Computed properties of Hf3Ti2MoN6 (P-62m)

This crystal was built from HfZrN2 (P-6m2; itself made from HfN by substitution) by replacing Zr by Ti, then replacing 33.3% of the Ti by Mo in an ordered pattern.

Method
The geometry is from LDA (Quantum ESPRESSO, 80 Ry cutoff) under symmetry constraints. Values from the machine-learned potential PET-MAD-S 1.6 follow a separate relaxation.

Computing times, on virtual CPUs of a shared server
Method | k-points | One run
LDA (Quantum ESPRESSO) | 6×7×7 | 3.2 min on 8 CPUs
rSCAN (VASP) | 6×7×7 | not given
PET-MAD-S 1.6 | n/a | under 1 s on 1 CPU
One run is the wall time to compute the 12-atom cell from scratch, at fixed geometry with those k-points, plus any analysis of its bands, orbitals and charges, which differs between methods.

The density of states is a broadened average over interpolated bands, and can be 20% or more from the value at the Fermi level itself.

Properties
Method | Formation energy (eV/atom) | Volume per atom (Å³) | Bulk modulus (GPa) | Density of states within 0.4 eV of E_F (states/eV per atom)
LDA | −1.915 | 10.10 | n/a | 0.35
PET-MAD-S 1.6 | −1.677 | 10.49 | 249 | n/a

It has no band gap in LDA.

Stability
At 0 K, PET-MAD-S 1.6 finds no imaginary vibration at the zone centre. Its LDA energy of mixing from HfTiN2 and HfMoN2 in the P-6m2 structure is −45 meV/atom.

Structure
The crystal is hexagonal (P-62m). Its primitive cell in POSCAR format:
Hf3Ti2MoN6
1.0
0 0 5.2935
-4.4536 -2.5713 0
0 -5.1426 0
N Mo Ti Hf
6 1 2 3
Direct
0.7405 0.9984 0.0016
0.7405 0.3333 0.3318
0.7405 0.6682 0.6667
0.2595 0.9984 0.0016
0.2595 0.3333 0.3318
0.2595 0.6682 0.6667
0.5 0.3333 0.6667
0.5 0.6667 0
0.5 0 0.3333
0 0.3333 0.9968
0 0.6635 0.3365
0 0.0032 0.6667